Relaxed structures: Zr3Ag3S8

In Zr3Ag3S8, one Ag atom in 6 (6-fold site) was replaced by Li or In. All runs used one cell of 28 atoms, in which the atoms and the lattice relaxed.

Zr3Ag3S8 (R-3m), relaxed in r2SCAN+SOC:
{"group": "R-3m", "cell": {"a": 7.585, "c": 18.803}, "sites": [["Ag", "3a", 0, 0, 0], ["Ag", "6c", 0, 0, 0.3785], ["S", "6c", 0, 0, 0.2428], ["S", "18h", 0.0222, 0.5111, 0.7574], ["Zr", "9d", 0, 0.5, 0.5]]}

Zr3Ag3S8 (R-3m), relaxed in HSE06:
{"group": "R-3m", "cell": {"a": 7.58, "c": 18.931}, "sites": [["Ag", "3a", 0, 0, 0], ["Ag", "6c", 0, 0, 0.3782], ["S", "6c", 0, 0, 0.2419], ["S", "18h", 0.0235, 0.5118, 0.7584], ["Zr", "9d", 0, 0.5, 0.5]]}

Li substituting for Ag (6-fold site) in Zr3Ag3S8 (R-3m), 1 in 6, relaxed in r2SCAN:
{"group": "R-3m", "cell": {"a": 7.571, "c": 37.527}, "sites": [["Ag", "3b", 0, 0, 0.5], ["Ag", "6c", 0, 0, 0.191], ["Ag", "6c", 0, 0, 0.3114], ["Li", "3a", 0, 0, 0], ["S", "6c", 0, 0, 0.1215], ["S", "6c", 0, 0, 0.3787], ["S", "18h", 0.0207, 0.5104, 0.6209], ["S", "18h", 0.0275, 0.5137, 0.1227], ["Zr", "18h", 0.0052, 0.5026, 0.749]]}

Li substituting for Ag (6-fold site) in Zr3Ag3S8 (R-3m), 1 in 6, relaxed in PBEsol:
{"group": "R-3m", "cell": {"a": 7.466, "c": 37.103}, "sites": [["Ag", "3b", 0, 0, 0.5], ["Ag", "6c", 0, 0, 0.1901], ["Ag", "6c", 0, 0, 0.3118], ["Li", "3a", 0, 0, 0], ["S", "6c", 0, 0, 0.1219], ["S", "6c", 0, 0, 0.3783], ["S", "18h", 0.0186, 0.5093, 0.6213], ["S", "18h", 0.026, 0.513, 0.1231], ["Zr", "18h", 0.005, 0.5025, 0.749]]}

Li substituting for Ag (6-fold site) in Zr3Ag3S8 (R-3m), 1 in 6, relaxed in r2SCAN+SOC:
{"group": "R-3m", "cell": {"a": 7.571, "c": 37.513}, "sites": [["Ag", "3b", 0, 0, 0.5], ["Ag", "6c", 0, 0, 0.191], ["Ag", "6c", 0, 0, 0.3114], ["Li", "3a", 0, 0, 0], ["S", "6c", 0, 0, 0.1215], ["S", "6c", 0, 0, 0.3787], ["S", "18h", 0.0207, 0.5103, 0.6209], ["S", "18h", 0.0274, 0.5137, 0.1227], ["Zr", "18h", 0.0051, 0.5026, 0.749]]}

Li substituting for Ag (6-fold site) in Zr3Ag3S8 (R-3m), 1 in 6, relaxed in HSE06:
{"group": "R-3m", "cell": {"a": 7.565, "c": 37.73}, "sites": [["Ag", "3b", 0, 0, 0.5], ["Ag", "6c", 0, 0, 0.1912], ["Ag", "6c", 0, 0, 0.3118], ["Li", "3a", 0, 0, 0], ["S", "6c", 0, 0, 0.1211], ["S", "6c", 0, 0, 0.3792], ["S", "18h", 0.0218, 0.5109, 0.6204], ["S", "18h", 0.0299, 0.515, 0.1225], ["Zr", "18h", 0.0055, 0.5028, 0.749]]}

In substituting for Ag (6-fold site) in Zr3Ag3S8 (R-3m), 1 in 6, relaxed in r2SCAN:
{"group": "R-3m", "cell": {"a": 7.602, "c": 37.862}, "sites": [["Ag", "3b", 0, 0, 0.5], ["Ag", "6c", 0, 0, 0.1871], ["Ag", "6c", 0, 0, 0.3112], ["In", "3a", 0, 0, 0], ["S", "6c", 0, 0, 0.1209], ["S", "6c", 0, 0, 0.3789], ["S", "18h", 0.0138, 0.5069, 0.1193], ["S", "18h", 0.027, 0.5135, 0.6225], ["Zr", "18h", 0.0055, 0.5028, 0.2491]]}

In substituting for Ag (6-fold site) in Zr3Ag3S8 (R-3m), 1 in 6, relaxed in PBEsol:
{"group": "R-3m", "cell": {"a": 7.503, "c": 37.351}, "sites": [["Ag", "3b", 0, 0, 0.5], ["Ag", "6c", 0, 0, 0.1873], ["Ag", "6c", 0, 0, 0.3118], ["In", "3a", 0, 0, 0], ["S", "6c", 0, 0, 0.1216], ["S", "6c", 0, 0, 0.3787], ["S", "18h", 0.0134, 0.5067, 0.1204], ["S", "18h", 0.0234, 0.5117, 0.6222], ["Zr", "18h", 0.0054, 0.5027, 0.2487]]}

In substituting for Ag (6-fold site) in Zr3Ag3S8 (R-3m), 1 in 6, relaxed in r2SCAN+SOC:
{"group": "R-3m", "cell": {"a": 7.601, "c": 37.848}, "sites": [["Ag", "3b", 0, 0, 0.5], ["Ag", "6c", 0, 0, 0.1871], ["Ag", "6c", 0, 0, 0.3112], ["In", "3a", 0, 0, 0], ["S", "6c", 0, 0, 0.1209], ["S", "6c", 0, 0, 0.3789], ["S", "18h", 0.0138, 0.5069, 0.1193], ["S", "18h", 0.0269, 0.5135, 0.6225], ["Zr", "18h", 0.0055, 0.5028, 0.2491]]}

In substituting for Ag (6-fold site) in Zr3Ag3S8 (R-3m), 1 in 6, relaxed in HSE06:
{"group": "R-3m", "cell": {"a": 7.6, "c": 38.066}, "sites": [["Ag", "3b", 0, 0, 0.5], ["Ag", "6c", 0, 0, 0.1867], ["Ag", "6c", 0, 0, 0.3108], ["In", "3a", 0, 0, 0], ["S", "6c", 0, 0, 0.1203], ["S", "6c", 0, 0, 0.3791], ["S", "18h", 0.0137, 0.5068, 0.1184], ["S", "18h", 0.0295, 0.5148, 0.6225], ["Zr", "18h", 0.0058, 0.5029, 0.2493]]}
